Crystal record: Zr2TiNbN4 (P4mm)

The starting structure is that of ZrN (Fm-3m), with 1/4 of the Zr replaced by Ti and 1/4 of the Zr replaced by Nb in one ordered arrangement.

How was it computed?
The geometry is from r2SCAN (our DFT code, 500 eV cutoff) under symmetry constraints. Values from PBEsol (our DFT code) and the machine-learned potential MACE-MPA-0 follow a separate relaxation.

Computing times, on virtual CPUs of a shared AMD EPYC server
Method | k-points | One run
r2SCAN (our DFT code) | 12×12×4 | 50 s on 1 CPU
r2SCAN (VASP) | 12×12×4 | not given
PBEsol (our DFT code) | 12×12×4 | 35 s on 1 CPU
r2SCAN+SOC (our DFT code) | 12×12×4 | 1.8 min on 1 CPU
HSE06 (our DFT code) | 11×11×4 | 52 s on 6 CPUs
MACE-MPA-0 | n/a | under 1 s on 1 CPU
One run is the wall time to compute the 8-atom cell from scratch, at fixed geometry with those k-points, plus any analysis of its bands, orbitals and charges, which differs between methods.

The density of states is a broadened average over interpolated bands, and can be 20% or more from the value at the Fermi level itself.

Where are the atoms?
The crystal is tetragonal (P4mm). Its primitive cell in extended XYZ format, in Å:
8
Lattice="3.162 0 0 0 -3.162 0 0 0 -8.937" pbc="T T T"
N 0 0 -8.934
N 1.581 -1.581 -2.293
N 0 0 -4.491
N 1.581 -1.581 -6.625
Ti 1.581 -1.581 -4.539
Zr 0 0 -2.323
Zr 1.581 -1.581 -8.861
Nb 0 0 -6.619

What does the calculation predict?
Property | Method and value
Formation energy (eV/atom) | r2SCAN gives −1.705, PBEsol gives −1.704, MACE-MPA-0 gives −1.532
Volume per atom (Å³) | r2SCAN gives 11.17, PBEsol gives 10.92, MACE-MPA-0 gives 11.40
Bulk modulus (GPa) | PBEsol gives 283, MACE-MPA-0 gives 264
Density of states at E_F (states/eV per atom) | r2SCAN gives 0.36, PBEsol gives 0.36
Shear modulus (GPa) | PBEsol gives 164, MACE-MPA-0 gives 108
Debye temperature from elasticity (K) | PBEsol gives 712, MACE-MPA-0 gives 586
Highest phonon at Γ (cm⁻¹) | PBEsol gives 631, MACE-MPA-0 gives 553

It has no band gap in r2SCAN, and the states at the Fermi level are mainly Ti d, Zr d and Nb d. It has none in HSE06 either.

What is known of its stability?
At 0 K, PBEsol finds no imaginary vibration at the zone centre, though MACE-MPA-0 finds it unstable, with imaginary vibration in a supercell of 32 atoms (down to 89i cm⁻¹).